Trigonal Eu3FeZn5 from first principles

The starting structure is that of Y3MnAu5 (R-3), with Y replaced by Eu, Au replaced by Zn, and Mn replaced by Fe.

Method
VASP relaxed the atoms and the lattice in PBE+U, with PBE PAW potentials (Fe_pv, Zn, Eu), a 520 eV cutoff, Gaussian smearing of 0.1 eV, U = 6 eV on Eu f and 4×4×4 k-points along the computed cell's own vectors. The spins are collinear and spin–orbit coupling is left out, so no moment has an orbital part. An atom's moment is the part within a sphere round it, so the atoms' moments needn't add up to the cell's. In a test, such moments on V to Ni lay typically 0.2 to 0.4 μB from measured ordered moments. In a test, a search of spin orders like the one below ended with antiparallel spins for three in four known antiferromagnets, and with parallel ones for seven in eight ferromagnets.

Computing times, on virtual CPUs of a shared server
Method | k-points | Work | Runs | Total CPU time
PBE+U (VASP) | 4×4×4 | 1 cell of 18 atoms, relaxed | 7 | 50 h
A total includes any relaxation, mostly from another method's geometry, and further runs for band edges, spin states, other properties or references, whose cells and meshes can differ.

The atoms moved far, or the cell changed much in shape, as it relaxed. So its bonds may not be those of the starting structure. The PBE+U formation energy is against the pure elements, each relaxed by the same method, and has no fitted corrections. In a test on known compounds, such values lay typically 0.05 eV per atom from measured enthalpies, and over 0.18 in one case of ten. It doesn't show whether the crystal is stable against other compounds.

Results
Net spin moment of the 18-atom cell: PBE+U gives 39.84 μB
Formation energy: PBE+U gives −0.064 eV/atom
Volume: PBE+U gives 22.67 Å³ per atom

In PBE+U the state given has antiparallel spins that don't cancel, and no gap or one of under 0.1 eV. Its spins started with sizes of 3 μB on Fe and 7 μB on Eu. The crystal was first relaxed from a start with the spin of Eu opposed to those of the 3d metals, and two other patterns of signs were then tried at that geometry. The first state is the one given. The nearest other had parallel spins, with a net moment of 48.81 μB for this cell, and lay 19 meV per atom of Eu or Fe above it. An order that wasn't tried may lie lower. The relaxation kept the symmetry of the atoms and their starting spins. Any distortions of under 0.02 Å were then averaged out.

Structure
The crystal is trigonal, R-3 (No. 148, hexagonal axes), with a = 8.445 Å, c = 19.823 Å. These and the sites are of the conventional cell, and the computed one has 18 atoms.

Element | Site | Position | Spin moment in PBE+U (μB)
Fe | 6c | 0, 0, 0.3681 | −2.57
Zn | 3a | 0, 0, 0 | 0.04
Zn | 3b | 0, 0, 1/2 | 0.07
Zn | 6c | 0, 0, 0.2386 | 0.02
Zn | 18f | 0.3963, 0.0178, 0.0438 | 0.04
Eu | 18f | 0.2653, 0.2861, 0.1081 | 6.79